Relaxed structures: Ru4Rh3Co5

The amount of Pt in Ru4Rh3Co5 was varied, by putting it in place of one Co atom (site 5 of 5) in cells of 36 and 12 atoms. In each cell the atoms and the lattice relaxed.

Ru4Rh3Co5 (P3m1), spin-polarized, relaxed in PBEsol:
{"group": "P3m1", "cell": {"a": 2.63, "c": 24.578}, "sites": [["Co", "1a", 0, 0, 0.4635], ["Co", "1a", 0, 0, 0.793], ["Co", "1a", 0, 0, 0.9558], ["Co", "1c", "2/3", "1/3", 0.2062], ["Co", "1c", "2/3", "1/3", 0.5395], ["Rh", "1a", 0, 0, 0.2892], ["Rh", "1a", 0, 0, 0.6239], ["Rh", "1c", "2/3", "1/3", 0.3799], ["Ru", "1a", 0, 0, 0.1245], ["Ru", "1c", "2/3", "1/3", 0.0384], ["Ru", "1c", "2/3", "1/3", 0.7119], ["Ru", "1c", "2/3", "1/3", 0.8743]]}

Pt substituting for Co (site 5 of 5) in Ru4Rh3Co5 (P3m1), 6.67% Pt, spin-polarized, relaxed in PBEsol:
{"group": "P31m", "cell": {"a": 4.566, "c": 24.733}, "sites": [["Co", "1a", 0, 0, 0.4632], ["Co", "1a", 0, 0, 0.7907], ["Co", "2b", "1/3", "2/3", 0.4633], ["Co", "2b", "1/3", "2/3", 0.7902], ["Co", "2b", "1/3", "2/3", 0.9558], ["Co", "3c", 0, 0.6668, 0.5387], ["Co", "3c", 0, 0.667, 0.2083], ["Pt", "1a", 0, 0, 0.9561], ["Rh", "1a", 0, 0, 0.2906], ["Rh", "1a", 0, 0, 0.6225], ["Rh", "2b", "1/3", "2/3", 0.2905], ["Rh", "2b", "1/3", "2/3", 0.6223], ["Rh", "3c", 0, 0.6666, 0.3804], ["Ru", "1a", 0, 0, 0.127], ["Ru", "2b", "1/3", "2/3", 0.1273], ["Ru", "3c", 0, 0.6605, 0.8708], ["Ru", "3c", 0, 0.6621, 0.0422], ["Ru", "3c", 0, 0.6668, 0.71]]}

Pt substituting for Co (site 5 of 5) in Ru4Rh3Co5 (P3m1), 20% Pt, spin-polarized, relaxed in PBEsol:
12
Lattice="2.6545 0 0 -1.3272 2.2988 0 0 0 24.9401" pbc="T T T"
Ru 1.327 0.766 1.209
Ru 0 0 3.279
Co 1.327 0.766 5.276
Rh 0 0 7.304
Rh 1.327 0.766 9.513
Co 0 0 11.555
Co 1.327 0.766 13.41
Rh 0 0 15.474
Ru 1.327 0.766 17.619
Co 0 0 19.601
Ru 1.327 0.766 21.558
Pt 0 0 23.841
